Relaxed structures: Cd8S5Se3

In Cd8S5Se3, one Cd atom in 16 (site 8 of 8) was replaced by Ga or Bi. All runs used one cell of 32 atoms, in which the atoms and the lattice relaxed.

Cd8S5Se3 (Pm), relaxed in LDA (VASP):
{"group": "Pm", "cell": {"a": 6.768, "b": 4.147, "c": 14.383, "beta": 90.01}, "sites": [["Cd", "1a", 0.5117, 0, 0.1648], ["Cd", "1a", 0.5119, 0, 0.6737], ["Cd", "1a", 0.9916, 0, 0.3367], ["Cd", "1a", 0.9916, 0, 0.8397], ["Cd", "1b", 0.0106, 0.5, 0.5784], ["Cd", "1b", 0.4926, 0.5, 0.4095], ["Cd", "1b", 0.4927, 0.5, 0.9183], ["Cd", "1b", 0.9929, 0.5, 0.079], ["S", "1a", 0.6211, 0, 0.8398], ["S", "1a", 0.6212, 0, 0.3313], ["S", "1b", 0.1217, 0.5, 0.9164], ["S", "1b", 0.1222, 0.5, 0.4133], ["S", "1b", 0.6228, 0.5, 0.0818], ["Se", "1a", 0.1256, 0, 0.167], ["Se", "1a", 0.1275, 0, 0.6707], ["Se", "1b", 0.6263, 0.5, 0.5798]]}

Ga substituting for Cd (site 8 of 8) in Cd8S5Se3 (Pm), 1 in 16, relaxed in LDA (VASP):
32
Lattice="-6.781 4.1455 -0.0032 6.781 4.1455 0.0032 -0.0067 4.1455 -14.3301" pbc="T T T"
S -2.547 6.218 -13.15
Cd -0.052 6.218 -13.222
Ga -0.046 10.364 -13.194
S -2.398 10.364 -13.148
Se 0.82 4.048 -12.026
Cd -3.307 8.292 -11.973
Cd 3.474 8.29 -11.969
Se 0.82 8.389 -12.026
S -2.582 8.292 -9.588
S 4.199 8.289 -9.584
Cd -0.076 4.121 -9.525
Cd -0.076 8.316 -9.525
Cd -3.447 6.218 -8.453
S 0.817 6.218 -8.475
Cd 3.326 6.218 -8.454
S -5.955 6.218 -8.407
Cd 0.059 6.218 -6.089
Cd 0.077 2.073 -6.012
Se -2.54 6.218 -6.01
Se 4.253 6.218 -6.019
Cd -3.322 4.139 -4.676
Se 0.856 4.173 -4.704
Cd 3.459 4.152 -4.673
Se 0.856 8.263 -4.704
S -2.581 4.125 -2.279
Cd -0.074 4.132 -2.28
S 4.2 4.166 -2.276
Cd -0.074 8.304 -2.28
S 0.873 2.073 -1.199
Cd -3.393 6.218 -1.17
Cd 3.302 6.218 -1.14
S 0.75 6.218 -1.048

Bi substituting for Cd (site 8 of 8) in Cd8S5Se3 (Pm), 1 in 16, relaxed in LDA (VASP):
32
Lattice="-6.8655 4.1315 0.0607 6.8655 4.1315 -0.0607 0.1292 4.1315 -14.4168" pbc="T T T"
Bi -0.339 10.329 -13.718
S -2.373 6.197 -13.15
Cd 0.171 6.197 -13.221
S 3.881 6.197 -13.129
Se 0.889 3.988 -12.02
Se 0.889 8.406 -12.02
Cd 3.526 8.387 -11.963
Cd -3.339 8.138 -11.903
Cd -0.02 4.115 -9.552
Cd -0.02 8.28 -9.552
S 4.334 8.273 -9.602
S -2.531 8.253 -9.541
S 0.916 6.197 -8.508
Cd 3.43 6.197 -8.496
S -5.942 6.197 -8.4
Cd -3.426 6.197 -8.388
Cd 0.102 2.066 -6.109
Cd 0.167 6.197 -6.117
Se -2.437 6.197 -5.981
Se 4.372 6.197 -6.048
Se 0.995 4.116 -4.813
Se 0.995 8.278 -4.813
Cd 3.602 4.121 -4.684
Cd -3.263 4.142 -4.624
Cd 0.055 4.154 -2.399
Cd 0.055 8.24 -2.399
S 4.406 4.054 -2.3
S -2.46 4.209 -2.24
S 1.186 6.197 -1.479
S 0.792 2.066 -1.209
Cd 3.681 6.197 -1.206
Cd -3.58 6.197 -1.144
